Relaxed structures: Sn5S2SeTe2

In Sn5S2SeTe2, every Sn atom was replaced by Zn or Hg. Each began in the structure of Sn5S2SeTe2, and the atoms and the lattice relaxed within its symmetry.

Sn5S2SeTe2 (C2/m), relaxed in r2SCAN+rVV10:
{"group": "C2/m", "cell": {"a": 14.176, "b": 4.275, "c": 10.412, "beta": 119.2}, "sites": [["S", "4i", 0.1844, 0.5, 0.2936], ["Se", "2d", 0, 0.5, 0.5], ["Sn", "2b", 0, 0.5, 0], ["Sn", "4i", 0.1057, 0, 0.4032], ["Sn", "4i", 0.2071, 0.5, 0.7772], ["Te", "4i", 0.1058, 0, 0.8912]]}

Sn5S2SeTe2 (C2/m), relaxed in HISS:
{"group": "C2/m", "cell": {"a": 14.225, "b": 4.278, "c": 10.488, "beta": 119.23}, "sites": [["S", "4i", 0.1831, 0.5, 0.2907], ["Se", "2d", 0, 0.5, 0.5], ["Sn", "2b", 0, 0.5, 0], ["Sn", "4i", 0.1038, 0, 0.3972], ["Sn", "4i", 0.2053, 0.5, 0.7752], ["Te", "4i", 0.106, 0, 0.8916]]}

Sn5S2SeTe2 (C2/m), relaxed in HSE06:
{"group": "C2/m", "cell": {"a": 14.246, "b": 4.287, "c": 10.49, "beta": 119.27}, "sites": [["S", "4i", 0.1843, 0.5, 0.2926], ["Se", "2d", 0, 0.5, 0.5], ["Sn", "2b", 0, 0.5, 0], ["Sn", "4i", 0.1047, 0, 0.4003], ["Sn", "4i", 0.2065, 0.5, 0.7763], ["Te", "4i", 0.1062, 0, 0.8916]]}

Zn5S2SeTe2 (C2/m), unstable to distortion according to a learned potential, relaxed in r2SCAN+rVV10:
{"group": "C2/m", "cell": {"a": 12.78, "b": 3.792, "c": 9.422, "beta": 120.5}, "sites": [["S", "4i", 0.2131, 0.5, 0.3228], ["Se", "2d", 0, 0.5, 0.5], ["Te", "4i", 0.0976, 0, 0.8967], ["Zn", "2b", 0, 0.5, 0], ["Zn", "4i", 0.1049, 0, 0.4147], ["Zn", "4i", 0.2159, 0.5, 0.7676]]}

Zn5S2SeTe2 (C2/m), unstable to distortion according to a learned potential, relaxed in HSE06:
{"group": "C2/m", "cell": {"a": 13.019, "b": 3.859, "c": 9.537, "beta": 121.55}, "sites": [["S", "4i", 0.2179, 0.5, 0.3255], ["Se", "2d", 0, 0.5, 0.5], ["Te", "4i", 0.0964, 0, 0.8981], ["Zn", "2b", 0, 0.5, 0], ["Zn", "4i", 0.0993, 0, 0.4156], ["Zn", "4i", 0.2194, 0.5, 0.7643]]}

Hg5S2SeTe2 (C2/m), unstable to distortion according to a learned potential, relaxed in PBEsol:
{"group": "C2/m", "cell": {"a": 13.473, "b": 4.047, "c": 9.977, "beta": 119.75}, "sites": [["Hg", "2b", 0, 0.5, 0], ["Hg", "4i", 0.1075, 0, 0.4103], ["Hg", "4i", 0.2088, 0.5, 0.7787], ["S", "4i", 0.209, 0.5, 0.3179], ["Se", "2d", 0, 0.5, 0.5], ["Te", "4i", 0.098, 0, 0.8944]]}

Hg5S2SeTe2 (C2/m), unstable to distortion according to a learned potential, relaxed in r2SCAN+rVV10:
{"group": "C2/m", "cell": {"a": 13.587, "b": 4.079, "c": 10.035, "beta": 119.86}, "sites": [["Hg", "2b", 0, 0.5, 0], ["Hg", "4i", 0.1069, 0, 0.4103], ["Hg", "4i", 0.2084, 0.5, 0.7778], ["S", "4i", 0.2111, 0.5, 0.3191], ["Se", "2d", 0, 0.5, 0.5], ["Te", "4i", 0.0968, 0, 0.894]]}

Hg5S2SeTe2 (C2/m), unstable to distortion according to a learned potential, relaxed in HISS:
{"group": "C2/m", "cell": {"a": 13.901, "b": 4.122, "c": 10.067, "beta": 120.81}, "sites": [["Hg", "2b", 0, 0.5, 0], ["Hg", "4i", 0.1015, 0, 0.4122], ["Hg", "4i", 0.2084, 0.5, 0.7705], ["S", "4i", 0.2232, 0.5, 0.3231], ["Se", "2d", 0, 0.5, 0.5], ["Te", "4i", 0.0908, 0, 0.8912]]}

Hg5S2SeTe2 (C2/m), unstable to distortion according to a learned potential, relaxed in HSE06:
{"group": "C2/m", "cell": {"a": 13.822, "b": 4.109, "c": 10.092, "beta": 120.22}, "sites": [["Hg", "2b", 0, 0.5, 0], ["Hg", "4i", 0.1041, 0, 0.4117], ["Hg", "4i", 0.2081, 0.5, 0.7735], ["S", "4i", 0.2188, 0.5, 0.3223], ["Se", "2d", 0, 0.5, 0.5], ["Te", "4i", 0.0933, 0, 0.8917]]}

Hg5S2SeTe2 (C2/m), held on the lattice of Sn5S2SeTe2, relaxed in r2SCAN+rVV10:
{"group": "C2/m", "cell": {"a": 14.178, "b": 4.273, "c": 10.408, "beta": 119.2}, "sites": [["Hg", "2b", 0, 0.5, 0], ["Hg", "4i", 0.0997, 0, 0.4142], ["Hg", "4i", 0.2005, 0.5, 0.7571], ["S", "4i", 0.2308, 0.5, 0.3288], ["Se", "2d", 0, 0.5, 0.5], ["Te", "4i", 0.0817, 0, 0.8801]]}

Hg5S2SeTe2 (C2/m), held on the lattice of Sn5S2SeTe2, relaxed in HSE06:
{"group": "C2/m", "cell": {"a": 14.248, "b": 4.284, "c": 10.487, "beta": 119.26}, "sites": [["Hg", "2b", 0, 0.5, 0], ["Hg", "4i", 0.095, 0, 0.4146], ["Hg", "4i", 0.1993, 0.5, 0.7471], ["S", "4i", 0.2382, 0.5, 0.3316], ["Se", "2d", 0, 0.5, 0.5], ["Te", "4i", 0.075, 0, 0.875]]}
